Relaxed structures: Mg3Gd

Films of Mg3Gd with (110) faces were cut to different thicknesses. Each has the bulk's composition, and bare surfaces. The in-plane lattice was held at the bulk's, and all atoms relaxed.

Mg3Gd (Fm-3m), spin-polarized, not the ground state, relaxed in PBEsol:
{"group": "Fm-3m", "cell": {"a": 7.279}, "sites": [["Gd", "4a", 0, 0, 0], ["Mg", "4b", 0, 0, 0.5], ["Mg", "8c", 0.25, 0.25, 0.25]]}

Mg3Gd (Fm-3m), spin-polarized, not the ground state, relaxed in r2SCAN:
{"group": "Fm-3m", "cell": {"a": 7.335}, "sites": [["Gd", "4a", 0, 0, 0], ["Mg", "4b", 0, 0, 0.5], ["Mg", "8c", 0.25, 0.25, 0.25]]}

The (110) surface of Mg3Gd (Fm-3m), 5.1 Å film, spin-polarized, not the ground state, relaxed in PBEsol:
8
Lattice="5.147 0 0 0 7.279 0 0 0 15.5736" pbc="T T F"
Mg 0 1.907 6.051
Mg 0 5.372 6.051
Mg 2.574 0 6.611
Gd 2.574 3.639 7.062
Gd 0 0 8.511
Mg 0 3.639 8.962
Mg 2.574 1.733 9.522
Mg 2.574 5.546 9.522

The (110) surface of Mg3Gd (Fm-3m), 5.1 Å film, spin-polarized, not the ground state, relaxed in r2SCAN:
8
Lattice="5.1868 0 0 0 7.3352 0 0 0 15.5736" pbc="T T F"
Mg 0 1.893 5.996
Mg 0 5.443 5.996
Mg 2.593 0 6.59
Gd 2.593 3.668 7.009
Gd 0 0 8.564
Mg 0 3.668 8.983
Mg 2.593 1.775 9.578
Mg 2.593 5.56 9.578

The (110) surface of Mg3Gd (Fm-3m), 7.7 Å film, spin-polarized, not the ground state, relaxed in PBEsol:
12
Lattice="5.147 0 0 0 7.279 0 0 0 18.1471" pbc="T T F"
Mg 0 1.732 6.413
Mg 0 5.547 6.413
Gd 2.574 3.639 6.509
Mg 2.574 0 6.685
Gd 0 0 9.074
Mg 2.574 1.864 9.074
Mg 0 3.639 9.074
Mg 2.574 5.415 9.074
Mg 2.574 0 11.462
Gd 2.574 3.639 11.638
Mg 0 1.732 11.734
Mg 0 5.547 11.734

The (110) surface of Mg3Gd (Fm-3m), 7.7 Å film, spin-polarized, not the ground state, relaxed in r2SCAN:
12
Lattice="5.1868 0 0 0 7.3352 0 0 0 18.1471" pbc="T T F"
Mg 0 1.722 6.384
Mg 0 5.613 6.384
Gd 2.593 3.668 6.519
Mg 2.593 0 6.638
Gd 0 0 9.074
Mg 2.593 1.856 9.074
Mg 0 3.668 9.074
Mg 2.593 5.479 9.074
Mg 2.593 0 11.509
Gd 2.593 3.668 11.628
Mg 0 1.722 11.763
Mg 0 5.613 11.763
